Relaxed structures: LiRhAl2

In LiRhAl2, every Li atom was replaced by Fe or Os. Each began in the structure of LiRhAl2, and the atoms and the lattice relaxed within its symmetry.

LiRhAl2 (Fm-3m), relaxed in PBEsol (GPAW):
{"group": "Fm-3m", "cell": {"a": 6.002}, "sites": [["Al", "8c", 0.25, 0.25, 0.25], ["Li", "4b", 0, 0, 0.5], ["Rh", "4a", 0, 0, 0]]}

LiRhAl2 (Fm-3m), relaxed in optB86b-vdW (VASP):
{"group": "Fm-3m", "cell": {"a": 6.016}, "sites": [["Al", "8c", 0.25, 0.25, 0.25], ["Li", "4b", 0, 0, 0.5], ["Rh", "4a", 0, 0, 0]]}

FeRhAl2 (Fm-3m), relaxed in PBEsol (GPAW):
{"group": "Fm-3m", "cell": {"a": 5.84}, "sites": [["Al", "8c", 0.25, 0.25, 0.25], ["Fe", "4b", 0, 0, 0.5], ["Rh", "4a", 0, 0, 0]]}

FeRhAl2 (Fm-3m), relaxed in r2SCAN (our DFT code):
{"group": "Fm-3m", "cell": {"a": 5.832}, "sites": [["Al", "8c", 0.25, 0.25, 0.25], ["Fe", "4b", 0, 0, 0.5], ["Rh", "4a", 0, 0, 0]]}

FeRhAl2 (Fm-3m), relaxed in PBE (SIESTA):
{"group": "Fm-3m", "cell": {"a": 5.889}, "sites": [["Al", "8c", 0.25, 0.25, 0.25], ["Fe", "4b", 0, 0, 0.5], ["Rh", "4a", 0, 0, 0]]}

OsRhAl2 (Fm-3m), relaxed in PBEsol (GPAW):
{"group": "Fm-3m", "cell": {"a": 5.974}, "sites": [["Al", "8c", 0.25, 0.25, 0.25], ["Os", "4b", 0, 0, 0.5], ["Rh", "4a", 0, 0, 0]]}

OsRhAl2 (Fm-3m), relaxed in optB86b-vdW (VASP):
{"group": "Fm-3m", "cell": {"a": 5.996}, "sites": [["Al", "8c", 0.25, 0.25, 0.25], ["Os", "4b", 0, 0, 0.5], ["Rh", "4a", 0, 0, 0]]}

OsRhAl2 (Fm-3m), relaxed in r2SCAN (our DFT code):
{"group": "Fm-3m", "cell": {"a": 5.972}, "sites": [["Al", "8c", 0.25, 0.25, 0.25], ["Os", "4b", 0, 0, 0.5], ["Rh", "4a", 0, 0, 0]]}

OsRhAl2 (Fm-3m), relaxed in PBE (SIESTA):
{"group": "Fm-3m", "cell": {"a": 6.031}, "sites": [["Al", "8c", 0.25, 0.25, 0.25], ["Os", "4b", 0, 0, 0.5], ["Rh", "4a", 0, 0, 0]]}

FeRhAl2 (Fm-3m), held on the lattice of LiRhAl2, spin-polarized, relaxed in PBEsol (GPAW):
{"group": "Fm-3m", "cell": {"a": 6.002}, "sites": [["Al", "8c", 0.25, 0.25, 0.25], ["Fe", "4b", 0, 0, 0.5], ["Rh", "4a", 0, 0, 0]]}

FeRhAl2 (Fm-3m), held on the lattice of LiRhAl2, spin-polarized, relaxed in r2SCAN (our DFT code) (doubtful):
{"group": "Fm-3m", "cell": {"a": 5.993}, "sites": [["Al", "8c", 0.25, 0.25, 0.25], ["Fe", "4b", 0, 0, 0.5], ["Rh", "4a", 0, 0, 0]]}

FeRhAl2 (Fm-3m), held on the lattice of LiRhAl2, spin-polarized, relaxed in PBE (SIESTA):
{"group": "Fm-3m", "cell": {"a": 6.054}, "sites": [["Al", "8c", 0.25, 0.25, 0.25], ["Fe", "4b", 0, 0, 0.5], ["Rh", "4a", 0, 0, 0]]}
